Relaxed structures: Si5C

In Si5C, one Si atom in 30 (site 3 of 5) was replaced by Al, Ga or Sn. All runs used one cell of 36 atoms, in which the atoms and the lattice relaxed.

Si5C (P-6m2), relaxed in PBEsol (GPAW):
{"group": "P-6m2", "cell": {"a": 3.562, "c": 18.114}, "sites": [["C", "2h", "1/3", "2/3", 0.2762], ["Si", "2h", "1/3", "2/3", 0.0646], ["Si", "2h", "1/3", "2/3", 0.3823], ["Si", "2i", "2/3", "1/3", 0.1168], ["Si", "2i", "2/3", "1/3", 0.2467], ["Si", "2i", "2/3", "1/3", 0.4358]]}

Al substituting for Si (site 3 of 5) in Si5C (P-6m2), 1 in 30, relaxed in r2SCAN (VASP):
{"group": "P31m", "cell": {"a": 6.177, "c": 18.238}, "sites": [["Al", "1a", 0, 0, 0.117], ["C", "3c", 0, 0.6615, 0.2793], ["C", "3c", 0, 0.6676, 0.7225], ["Si", "1a", 0, 0, 0.2481], ["Si", "1a", 0, 0, 0.4359], ["Si", "1a", 0, 0, 0.5637], ["Si", "1a", 0, 0, 0.7546], ["Si", "1a", 0, 0, 0.8843], ["Si", "2b", "1/3", "2/3", 0.1161], ["Si", "2b", "1/3", "2/3", 0.2471], ["Si", "2b", "1/3", "2/3", 0.4378], ["Si", "2b", "1/3", "2/3", 0.5651], ["Si", "2b", "1/3", "2/3", 0.7532], ["Si", "2b", "1/3", "2/3", 0.8818], ["Si", "3c", 0, 0.6585, 0.0611], ["Si", "3c", 0, 0.6633, 0.9337], ["Si", "3c", 0, 0.6644, 0.3846], ["Si", "3c", 0, 0.6677, 0.617]]}

Al substituting for Si (site 3 of 5) in Si5C (P-6m2), 1 in 30, relaxed in PBEsol (GPAW):
{"group": "P31m", "cell": {"a": 6.148, "c": 18.291}, "sites": [["Al", "1a", 0, 0, 0.8809], ["C", "3c", 0, 0.332, 0.277], ["C", "3c", 0, 0.3385, 0.7211], ["Si", "1a", 0, 0, 0.117], ["Si", "1a", 0, 0, 0.2465], ["Si", "1a", 0, 0, 0.4367], ["Si", "1a", 0, 0, 0.5641], ["Si", "1a", 0, 0, 0.7502], ["Si", "2b", "1/3", "2/3", 0.1198], ["Si", "2b", "1/3", "2/3", 0.248], ["Si", "2b", "1/3", "2/3", 0.4349], ["Si", "2b", "1/3", "2/3", 0.5617], ["Si", "2b", "1/3", "2/3", 0.752], ["Si", "2b", "1/3", "2/3", 0.8827], ["Si", "3c", 0, 0.3319, 0.3821], ["Si", "3c", 0, 0.336, 0.6161], ["Si", "3c", 0, 0.3368, 0.0664], ["Si", "3c", 0, 0.3405, 0.9395]]}

Ga substituting for Si (site 3 of 5) in Si5C (P-6m2), 1 in 30, relaxed in r2SCAN (VASP):
{"group": "P31m", "cell": {"a": 6.173, "c": 18.192}, "sites": [["C", "3c", 0, 0.6631, 0.2783], ["C", "3c", 0, 0.6674, 0.7227], ["Ga", "1a", 0, 0, 0.1182], ["Si", "1a", 0, 0, 0.2465], ["Si", "1a", 0, 0, 0.4357], ["Si", "1a", 0, 0, 0.5637], ["Si", "1a", 0, 0, 0.7546], ["Si", "1a", 0, 0, 0.8843], ["Si", "2b", "1/3", "2/3", 0.1155], ["Si", "2b", "1/3", "2/3", 0.2461], ["Si", "2b", "1/3", "2/3", 0.4371], ["Si", "2b", "1/3", "2/3", 0.5647], ["Si", "2b", "1/3", "2/3", 0.7538], ["Si", "2b", "1/3", "2/3", 0.8828], ["Si", "3c", 0, 0.6645, 0.0625], ["Si", "3c", 0, 0.6646, 0.9346], ["Si", "3c", 0, 0.665, 0.3838], ["Si", "3c", 0, 0.6674, 0.617]]}

Ga substituting for Si (site 3 of 5) in Si5C (P-6m2), 1 in 30, relaxed in PBEsol (GPAW):
{"group": "P31m", "cell": {"a": 6.148, "c": 18.254}, "sites": [["C", "3c", 0, 0.3323, 0.2768], ["C", "3c", 0, 0.3371, 0.7218], ["Ga", "1a", 0, 0, 0.8801], ["Si", "1a", 0, 0, 0.117], ["Si", "1a", 0, 0, 0.2465], ["Si", "1a", 0, 0, 0.4366], ["Si", "1a", 0, 0, 0.5642], ["Si", "1a", 0, 0, 0.7513], ["Si", "2b", "1/3", "2/3", 0.119], ["Si", "2b", "1/3", "2/3", 0.2476], ["Si", "2b", "1/3", "2/3", 0.4352], ["Si", "2b", "1/3", "2/3", 0.5623], ["Si", "2b", "1/3", "2/3", 0.7527], ["Si", "2b", "1/3", "2/3", 0.8832], ["Si", "3c", 0, 0.3322, 0.3821], ["Si", "3c", 0, 0.3355, 0.6166], ["Si", "3c", 0, 0.3359, 0.0658], ["Si", "3c", 0, 0.3373, 0.9385]]}

Sn substituting for Si (site 3 of 5) in Si5C (P-6m2), 1 in 30, relaxed in r2SCAN (VASP):
{"group": "P31m", "cell": {"a": 6.227, "c": 18.206}, "sites": [["C", "3c", 0, 0.3324, 0.2777], ["C", "3c", 0, 0.3357, 0.7201], ["Si", "1a", 0, 0, 0.1149], ["Si", "1a", 0, 0, 0.2458], ["Si", "1a", 0, 0, 0.4356], ["Si", "1a", 0, 0, 0.5639], ["Si", "1a", 0, 0, 0.7472], ["Si", "2b", "1/3", "2/3", 0.1191], ["Si", "2b", "1/3", "2/3", 0.2478], ["Si", "2b", "1/3", "2/3", 0.4345], ["Si", "2b", "1/3", "2/3", 0.5625], ["Si", "2b", "1/3", "2/3", 0.7518], ["Si", "2b", "1/3", "2/3", 0.883], ["Si", "3c", 0, 0.3323, 0.3836], ["Si", "3c", 0, 0.3352, 0.6142], ["Si", "3c", 0, 0.3381, 0.0679], ["Si", "3c", 0, 0.3611, 0.9398], ["Sn", "1a", 0, 0, 0.8853]]}

Sn substituting for Si (site 3 of 5) in Si5C (P-6m2), 1 in 30, relaxed in PBEsol (GPAW):
{"group": "P31m", "cell": {"a": 6.196, "c": 18.245}, "sites": [["C", "3c", 0, 0.3318, 0.2771], ["C", "3c", 0, 0.3371, 0.7207], ["Si", "1a", 0, 0, 0.1161], ["Si", "1a", 0, 0, 0.2469], ["Si", "1a", 0, 0, 0.4363], ["Si", "1a", 0, 0, 0.5643], ["Si", "1a", 0, 0, 0.7457], ["Si", "2b", "1/3", "2/3", 0.1206], ["Si", "2b", "1/3", "2/3", 0.2491], ["Si", "2b", "1/3", "2/3", 0.4345], ["Si", "2b", "1/3", "2/3", 0.5621], ["Si", "2b", "1/3", "2/3", 0.7502], ["Si", "2b", "1/3", "2/3", 0.881], ["Si", "3c", 0, 0.3317, 0.3826], ["Si", "3c", 0, 0.3358, 0.6152], ["Si", "3c", 0, 0.3383, 0.0679], ["Si", "3c", 0, 0.3622, 0.9404], ["Sn", "1a", 0, 0, 0.8839]]}

Sn substituting for Si (site 3 of 5) in Si5C (P-6m2), 1 in 30, relaxed in LDA (CP2K):
{"group": "P31m", "cell": {"a": 6.134, "c": 18.068}, "sites": [["C", "3c", 0, 0.6637, 0.2796], ["C", "3c", 0, 0.6679, 0.7224], ["Si", "1a", 0, 0, 0.2533], ["Si", "1a", 0, 0, 0.4359], ["Si", "1a", 0, 0, 0.5639], ["Si", "1a", 0, 0, 0.7535], ["Si", "1a", 0, 0, 0.8842], ["Si", "2b", "1/3", "2/3", 0.1185], ["Si", "2b", "1/3", "2/3", 0.2492], ["Si", "2b", "1/3", "2/3", 0.4378], ["Si", "2b", "1/3", "2/3", 0.5654], ["Si", "2b", "1/3", "2/3", 0.7515], ["Si", "2b", "1/3", "2/3", 0.8799], ["Si", "3c", 0, 0.6391, 0.06], ["Si", "3c", 0, 0.6619, 0.9323], ["Si", "3c", 0, 0.6645, 0.3851], ["Si", "3c", 0, 0.668, 0.617], ["Sn", "1a", 0, 0, 0.1154]]}
